Crystal record: Rb2EuTa2O7 (Cmcm)

The starting structure is that of Rb2LaNb2O7 (Cmcm), with La replaced by Eu, and Nb replaced by Ta.

Method
VASP relaxed the atoms and the lattice in PBE+U, with PBE PAW potentials (O, Rb_sv, Eu, Ta_pv), a 520 eV cutoff, Gaussian smearing of 0.05 eV, U = 6 eV on Eu f and 4×4×4 k-points along the computed cell's own vectors. The spins are collinear and spin–orbit coupling is left out, so no moment has an orbital part. An atom's moment is the part within a sphere round it, so the atoms' moments needn't add up to the cell's. In a test, a search of spin orders like the one below ended with antiparallel spins for three in four known antiferromagnets, and with parallel ones for seven in eight ferromagnets.

Computing times, on virtual CPUs of a shared Intel Xeon server
Method | k-points | Work | Runs | Total CPU time
PBE+U (VASP) | 4×4×4 | 1 cell of 24 atoms, relaxed | 6 | 4.2 h
A total includes any relaxation, mostly from another method's geometry, and further runs for band edges, spin states, other properties or references, whose cells and meshes can differ.

The PBE+U formation energy is against the pure elements, each relaxed by the same method. It includes the fitted corrections of Wang et al. (2021) that the Materials Project uses: −0.687 eV for each O. In a test on known compounds, such values lay typically 0.05 eV per atom from measured enthalpies, and over 0.18 in one case of ten. It doesn't show whether the crystal is stable against other compounds.

Structure
The crystal is orthorhombic, Cmcm (No. 63), with a = 22.910 Å, b = 5.708 Å, c = 5.706 Å. These and the sites are of the conventional cell, and the computed one has 24 atoms.

Element | Site | Position | Spin moment in PBE+U (μB)
O | 4c | 0, 0.2641, 1/4 | −0.02
O | 8g | 0.1738, 0.2425, 1/4 | 0.00
O | 8e | 0.4143, 0, 0 | −0.01
O | 8e | 0.0819, 0, 0 | −0.01
Rb | 8g | 0.3078, 0.2460, 1/4 | 0.00
Eu | 4c | 0, 0.7458, 1/4 | 6.72
Ta | 8g | 0.0920, 0.2495, 1/4 | 0.01

Results
Property | Method and value
Net spin moment of the 24-atom cell | PBE+U gives 14.00 μB
Formation energy | PBE+U gives −3.120 eV/atom
Volume | PBE+U gives 15.55 Å³ per atom

In PBE+U the state given has parallel spins, and a gap at the computed k-points. Its spins started with sizes of 7 μB on Eu. The crystal was first relaxed from a start with parallel spins, and one other pattern of signs was then tried at that geometry. The first state is the one given. The other had antiparallel spins that cancel, and lay within 1 meV per atom of Eu of it, above or below. So small a difference leaves the true order open. The relaxation kept the symmetry of the atoms and their starting spins. Any distortions of under 0.02 Å were then averaged out.